Trigonal CaMn3Si7 from first principles

The starting structure is that of CaIr3Si7 (R-3c), with Ir replaced by Mn.

Method
VASP relaxed the atoms and the lattice in PBE, with PBE PAW potentials (Si, Ca_pv, Mn_pv), a 520 eV cutoff, Gaussian smearing of 0.1 eV and 4×4×4 k-points along the computed cell's own vectors. The spins are collinear and spin–orbit coupling is left out, so no moment has an orbital part. An atom's moment is the part within a sphere round it, so the atoms' moments needn't add up to the cell's. In a test, such moments on V to Ni lay typically 0.2 to 0.4 μB from measured ordered moments. In a test, a search of spin orders like the one below ended with antiparallel spins for three in four known antiferromagnets, and with parallel ones for seven in eight ferromagnets.

Computing times, on virtual CPUs of a shared Intel Xeon server
Method | k-points | Work | Runs | Total CPU time
PBE (VASP) | 4×4×4 | 1 cell of 22 atoms, relaxed | 5 | 2 h
A total includes any relaxation, mostly from another method's geometry, and further runs for band edges, spin states, other properties or references, whose cells and meshes can differ.

The PBE formation energy is against the pure elements, each relaxed by the same method, and has no fitted corrections. In a test on known compounds, such values lay typically 0.05 eV per atom from measured enthalpies, and over 0.18 in one case of ten. It doesn't show whether the crystal is stable against other compounds.

Structure
The crystal is trigonal (R-3c). Its 22-atom cell in JSON:
{"lattice_angstrom": [[3.7826, 2.1839, 6.505], [-3.7826, 2.1839, 6.505], [0.0, -4.3678, 6.505]], "species": ["Si", "Si", "Si", "Si", "Si", "Si", "Si", "Si", "Si", "Si", "Si", "Si", "Si", "Si", "Ca", "Ca", "Mn", "Mn", "Mn", "Mn", "Mn", "Mn"], "fractional": [[0.6472, 0.4297, 0.8319], [0.4297, 0.8319, 0.6472], [0.8319, 0.6472, 0.4297], [0.1472, 0.3319, 0.9297], [0.3319, 0.9297, 0.1472], [0.9297, 0.1472, 0.3319], [0.3528, 0.5703, 0.1681], [0.5703, 0.1681, 0.3528], [0.1681, 0.3528, 0.5703], [0.8528, 0.6681, 0.0703], [0.6681, 0.0703, 0.8528], [0.0703, 0.8528, 0.6681], [0.75, 0.75, 0.75], [0.25, 0.25, 0.25], [0.0, 0.0, 0.0], [0.5, 0.5, 0.5], [0.75, 0.4308, 0.0692], [0.4308, 0.0692, 0.75], [0.0692, 0.75, 0.4308], [0.25, 0.5692, 0.9308], [0.5692, 0.9308, 0.25], [0.9308, 0.25, 0.5692]]}

Spin moments in μB, in the same order of atoms:
PBE: −0.03 −0.03 −0.03 −0.03 −0.03 −0.03 −0.03 −0.03 −0.03 −0.03 −0.03 −0.03 −0.05 −0.05 0.06 0.06 1.99 1.99 1.99 1.99 1.99 1.99

Results
Net spin moment of the 22-atom cell: PBE gives 12.46 μB
Formation energy: PBE gives −0.170 eV/atom
Volume: PBE gives 14.66 Å³ per atom

In PBE the state given has parallel spins, and no gap or one of under 0.1 eV. Its spins started with sizes of 4 μB on Mn. The crystal was first relaxed from a start with parallel spins, and two other patterns of signs were then tried at that geometry. The first state is the one given. The nearest other had antiparallel spins that don't cancel, with a net moment of 8.29 μB for this cell, and lay 52 meV per atom of Mn above it. An order that wasn't tried may lie lower. The relaxation kept the symmetry of the atoms and their starting spins. Any distortions of under 0.02 Å were then averaged out.